Ti2NiAl2 (R3m)

This crystal was built from Ti2CoAl2 (R3m; itself made from Al by substitution) by replacing Co by Ni.

Quantum ESPRESSO relaxed the cell in PBEsol, with GBRV 1.5 ultrasoft PBEsol pseudopotentials, cutoffs of 45 Ry for the orbitals and 360 Ry for the density, and Gaussian smearing of 0.1 eV. That geometry also served for r2SCAN (VASP). A copy was also relaxed with the machine-learned potential SevenNet-0.

Computing times, on virtual CPUs of a shared Intel Xeon server
Method | k-points | One run
PBEsol (Quantum ESPRESSO) | 14×14×14 | 2.4 min on 8 CPUs
r2SCAN (VASP) | 14×14×14 | not given
RPA@PBEsol (VASP) | n/a | not given
SevenNet-0 | n/a | under 1 s on 1 CPU
One run is the wall time to compute the 5-atom cell from scratch, at fixed geometry with those k-points, plus any analysis of its bands, orbitals and charges, which differs between methods. The RPA's time for a cell covers about twenty starts of its program, on the primitive cell and several k-meshes, which count as one run.

The properties listed below are for a state with no moment on Ni. The density of states is a broadened average over interpolated bands, and can be 20% or more from the value at the Fermi level itself.

The crystal is trigonal (R3m). Its primitive cell in POSCAR format:
Ti2NiAl2
1.0
1.4178 2.4558 0
-1.4178 2.4558 0
0 -1.6372 10.7791
Al Ti Ni
2 2 1
Direct
0.6083 0.6083 0.8248
0.2018 0.2018 0.6054
0.7966 0.7966 0.3899
0.3938 0.3938 0.1815
0.9994 0.9994 0.9983

Property | PBEsol | SevenNet-0 | r2SCAN
Formation energy (eV/atom) | −0.146 | −0.276 | n/a
Volume per atom (Å³) | 15.01 | 15.31 | n/a
Bulk modulus (GPa) | n/a | 114 | n/a
Density of states at E_F (states/eV per atom) | 0.83 | n/a | 0.75

It has no band gap in PBEsol.

At 0 K, SevenNet-0 finds it unstable, with imaginary vibration in a supercell of 80 atoms (down to 47i cm⁻¹). The RPA's numerical error is about 5 meV per atom in a crystal with a clear gap and 15 in one without (40 in a magnetic metal), or at times three times that, so it doesn't resolve smaller differences. Its formation energies count from magnetic elements whose own energies can be 0.1 to 0.2 eV per atom off. In RPA@PBEsol (VASP), at the PBEsol geometry and so with some strain energy, this crystal's formation energy from the elements is −0.132 eV/atom.